Relaxed structures: In4PAsBiSb

In In4PAsBiSb, every In atom was replaced by Al or Ga. Each began in the structure of In4PAsBiSb, and the atoms and the lattice relaxed within its symmetry.

Al4PAsBiSb (Pm), relaxed in PBEsol (VASP):
{"group": "Pm", "cell": {"a": 7.24, "b": 4.175, "c": 7.245, "beta": 109.64}, "sites": [["Al", "1a", 0.1107, 0, 0.8835], ["Al", "1a", 0.6126, 0, 0.3937], ["Al", "1b", 0.1422, 0.5, 0.3693], ["Al", "1b", 0.6343, 0.5, 0.8533], ["As", "1b", 0.9996, 0.5, 0.0011], ["Bi", "1a", 0.5009, 0, 0.0008], ["P", "1b", 0.5001, 0.5, 0.4988], ["Sb", "1a", 0.9997, 0, 0.4996]]}

Ga4PAsBiSb (Pm), relaxed in PBEsol (VASP):
{"group": "Pm", "cell": {"a": 7.212, "b": 4.154, "c": 7.227, "beta": 109.76}, "sites": [["As", "1b", 0.9996, 0.5, 0.0009], ["Bi", "1a", 0.5009, 0, 0.0007], ["Ga", "1a", 0.1108, 0, 0.8826], ["Ga", "1a", 0.6137, 0, 0.3936], ["Ga", "1b", 0.1411, 0.5, 0.3705], ["Ga", "1b", 0.6336, 0.5, 0.8523], ["P", "1b", 0.4998, 0.5, 0.4989], ["Sb", "1a", 0.0004, 0, 0.5005]]}

Ga4PAsBiSb (Pm), held on the lattice of In4PAsBiSb, relaxed in r2SCAN (VASP):
{"group": "Pm", "cell": {"a": 7.765, "b": 4.467, "c": 7.774, "beta": 109.71}, "sites": [["As", "1b", 0.9989, 0.5, 0.9985], ["Bi", "1a", 0.4982, 0, 0.9986], ["Ga", "1a", 0.1111, 0, 0.8807], ["Ga", "1a", 0.6157, 0, 0.3909], ["Ga", "1b", 0.1407, 0.5, 0.3733], ["Ga", "1b", 0.633, 0.5, 0.8543], ["P", "1b", 0.501, 0.5, 0.5019], ["Sb", "1a", 0.0014, 0, 0.5016]]}

Ga4PAsBiSb (Pm), held on the lattice of In4PAsBiSb, relaxed in PBEsol (VASP):
{"group": "Pm", "cell": {"a": 7.725, "b": 4.448, "c": 7.735, "beta": 109.69}, "sites": [["As", "1b", 0.999, 0.5, 0.999], ["Bi", "1a", 0.4987, 0, 0.9987], ["Ga", "1a", 0.1112, 0, 0.881], ["Ga", "1a", 0.6153, 0, 0.3915], ["Ga", "1b", 0.1405, 0.5, 0.3733], ["Ga", "1b", 0.633, 0.5, 0.8529], ["P", "1b", 0.5008, 0.5, 0.5015], ["Sb", "1a", 0.0014, 0, 0.5021]]}
